Crystal record: NbMoO4 (I-4m2)

NbMoO4 was modelled from NbWO4 (I-4m2; itself made from NbO2 by substitution) by replacing W by Mo.

Method
The geometry is from PBE (GPAW, 800 eV cutoff) under symmetry constraints. Single-point runs followed with BLYP (VASP).

Computing times, on virtual CPUs of a shared server
Method | k-points | One run
PBE (GPAW) | 10×10×10 | 5.6 min on 8 CPUs
BLYP (VASP) | 10×10×10 | not given
One run is the wall time to compute the 6-atom cell from scratch, at fixed geometry with those k-points, plus any analysis of its bands, orbitals and charges, which differs between methods.

A machine-learned potential finds that this structure, once disturbed, distorts and gains at least 5 meV per atom. The density of states is a broadened average over interpolated bands, and can be 20% or more from the value at the Fermi level itself. PBE often misses the gap of magnetic compounds like this one. The spins were started parallel, and another order may lie lower.

Structure
The crystal is tetragonal (I-4m2). Its primitive cell in JSON:
{"lattice_angstrom": [[-4.0056, 0.0, 0.0], [0.0, 4.0056, 0.0], [2.0028, -2.0028, -4.9068]], "species": ["O", "O", "O", "O", "Nb", "Mo"], "fractional": [[0.5337, 0.0337, 0.0673], [0.2055, 0.2055, 0.411], [0.9663, 0.4663, 0.9327], [0.7945, 0.7945, 0.589], [0.0, 0.0, 0.0], [0.75, 0.25, 0.5]]}

Properties
Formation energy (eV/atom): PBE gives −2.095
Spin moment per atom (μB): PBE gives 0.45, BLYP gives 0.44
Volume per atom (Å³): PBE gives 13.12
Density of states at E_F (states/eV per atom): PBE gives 0.29, BLYP gives 0.37

It has no band gap in PBE, and the states at the Fermi level are mainly Mo d and Nb d. The machine-learned potential PET-OMat-S has no result, as it relaxes the parent to another structure.